Relaxed structures: WV2S2Se4

Shear strain was applied to WV2S2Se4 between [11-20] and [1-100]. The strain is the decrease of the right angle between them, in hundredths of a radian. Indices refer to the conventional cell of the ordered crystal (P3m1). Only the atoms relaxed in the strained cells.

WV2S2Se4 (P3m1), spin-polarized, unstable to distortion according to a learned potential, relaxed in rev-vdW-DF2 (VASP):
{"group": "P3m1", "cell": {"a": 3.255, "c": 19.471}, "sites": [["S", "1b", "1/3", "2/3", 0.5707], ["S", "1b", "1/3", "2/3", 0.7297], ["Se", "1a", 0, 0, 0.2454], ["Se", "1a", 0, 0, 0.4111], ["Se", "1b", "1/3", "2/3", 0.0838], ["Se", "1b", "1/3", "2/3", 0.9179], ["V", "1a", 0, 0, 0.0011], ["V", "1b", "1/3", "2/3", 0.3281], ["W", "1a", 0, 0, 0.6502]]}

WV2S2Se4 (P3m1), +1.5% shear strain between [11-20] and [1-100], spin-polarized, relaxed in r2SCAN+D3(BJ) (VASP):
9
Lattice="1.652 2.8369 0 1.6097 -2.8125 0 0 0 -19.5349" pbc="T T T"
V 3.256 0.018 -19.529
Se 1.624 -0.936 -17.929
S 1.626 -0.926 -14.239
W 1.608 -2.809 -12.709
S 1.626 -0.926 -11.178
Se 1.608 -2.809 -8.026
V 1.628 -0.926 -6.428
Se 1.608 -2.809 -4.828
Se 1.624 -0.936 -1.594

WV2S2Se4 (P3m1), +1.5% shear strain between [11-20] and [1-100], spin-polarized, relaxed in rev-vdW-DF2 (VASP):
9
Lattice="1.6484 2.8308 0 1.6062 -2.8064 0 0 0 -19.4714" pbc="T T T"
Se 1.624 -0.928 -17.873
S 1.624 -0.927 -14.208
W 3.254 0.024 -12.661
S 1.624 -0.927 -11.112
Se 3.248 0.025 -8.004
V 1.621 -0.927 -6.389
Se 3.248 0.025 -4.777
Se 1.624 -0.928 -1.631
V 3.251 0.024 -0.02

WV2S2Se4 (P3m1), +3% shear strain between [11-20] and [1-100], spin-polarized, relaxed in r2SCAN+D3(BJ) (VASP):
9
Lattice="1.6732 2.8492 0 1.5885 -2.8003 0 0 0 -19.5349" pbc="T T T"
V 1.669 2.841 -19.526
Se 1.624 -0.926 -17.926
S 1.621 -0.914 -14.242
W 3.257 0.052 -12.712
S 1.621 -0.914 -11.181
Se 3.253 0.055 -8.027
V 1.62 -0.912 -6.428
Se 3.253 0.055 -4.828
Se 1.624 -0.925 -1.591

WV2S2Se4 (P3m1), +3% shear strain between [11-20] and [1-100], spin-polarized, relaxed in rev-vdW-DF2 (VASP):
9
Lattice="1.6696 2.843 0 1.585 -2.7942 0 0 0 -19.4714" pbc="T T T"
Se 1.621 -0.916 -17.873
S 1.623 -0.915 -14.208
W 0 0 -12.661
S 1.623 -0.915 -11.112
Se 3.241 0.05 -8.005
V 1.613 -0.915 -6.389
Se 3.241 0.049 -4.777
Se 1.621 -0.916 -1.631
V 3.248 0.048 -0.02

WV2S2Se4 (P3m1), +4.5% shear strain between [11-20] and [1-100], spin-polarized, relaxed in r2SCAN+D3(BJ) (VASP):
9
Lattice="1.6944 2.8614 0 1.5673 -2.788 0 0 0 -19.5349" pbc="T T T"
V 1.696 2.854 -19.525
Se 1.628 -0.913 -17.925
S 1.619 -0.904 -14.242
W 3.259 0.076 -12.712
S 1.619 -0.904 -11.181
Se 3.237 0.08 -8.027
V 1.603 -0.899 -6.429
Se 3.238 0.079 -4.829
Se 1.628 -0.913 -1.591

WV2S2Se4 (P3m1), +4.5% shear strain between [11-20] and [1-100], spin-polarized, relaxed in rev-vdW-DF2 (VASP):
9
Lattice="1.6907 2.8552 0 1.5639 -2.782 0 0 0 -19.4714" pbc="T T T"
Se 1.621 -0.904 -17.872
S 1.622 -0.903 -14.208
W 0.001 0.001 -12.661
S 1.622 -0.903 -11.113
Se 3.229 0.075 -8.006
V 1.601 -0.902 -6.39
Se 3.228 0.075 -4.778
Se 1.622 -0.904 -1.63
V 3.249 0.073 -0.019
